Mn9Ag2IrN3 (P-3m1)

Mn9Ag2IrN3 was built from Mn3IrN (Pm-3m) by replacing 66.7% of the Ir by Ag in an ordered pattern.

We optimised the atoms and lattice with plane-wave PBE in Quantum ESPRESSO, keeping the symmetry. For comparison we relaxed it with the machine-learned potential SevenNet-l3i5.

Computing times, on virtual CPUs of a shared server
Method | k-points | One run
PBE (Quantum ESPRESSO) | 7×7×5 | 9.5 min on 16 CPUs
r2SCAN (VASP) | 7×7×5 | not given
SevenNet-l3i5 | n/a | 1.2 s on 1 CPU
One run is the wall time to compute the 15-atom cell from scratch, at fixed geometry with those k-points, plus any analysis of its bands, orbitals and charges, which differs between methods.

The density of states is a broadened average over interpolated bands, and can be 20% or more from the value at the Fermi level itself. The formation energy's elemental references include antiferromagnetic fcc Mn. The spins were started parallel, and another order may lie lower.

The crystal is trigonal (P-3m1). Its primitive cell in extended XYZ format, in Å:
15
Lattice="3.9718 0 3.9718 0 3.9718 3.9718 -3.9733 -3.9733 3.9733" pbc="T T T"
N -1.994 -1.994 5.966
N 1.986 1.986 5.958
N -1.98 -1.98 1.98
Mn 0.002 -1.944 9.887
Mn -0.004 1.942 6.002
Mn -0.001 -1.987 5.959
Mn -1.987 -1.987 3.973
Mn -1.944 -1.944 7.942
Mn 1.942 1.942 7.947
Mn -1.944 0.002 9.887
Mn 1.942 -0.004 6.002
Mn -1.987 -0.001 5.959
Ag -0.036 -0.036 0.036
Ag 0.036 0.036 3.936
Ir -0.001 -0.001 7.945

At 0 K, SevenNet-l3i5 finds it unstable, with imaginary vibration at the zone centre (down to 51i cm⁻¹). Its PBE energy of mixing from Mn3IrN and Mn3AgN in the Pm-3m structure is −5 meV/atom.

Formation energy (eV/atom): PBE gives −0.157, SevenNet-l3i5 gives −0.153
Spin moment per atom (μB): PBE gives 1.98
Volume per atom (Å³): PBE gives 12.54, SevenNet-l3i5 gives 12.21
Density of states within 0.4 eV of E_F (states/eV per atom): PBE gives 0.69

It has no band gap in PBE, and the states at the Fermi level are mainly Mn d. In VASP, PBE gives a density of states within 0.4 eV of E_F of 0.77 states/eV per atom. Local-orbital LDA in the program SIESTA disagrees on the density of states within 0.4 eV of E_F, giving 0.99 states/eV per atom. r2SCAN in the program VASP disagrees on the density of states within 0.4 eV of E_F, giving 0.41 states/eV per atom.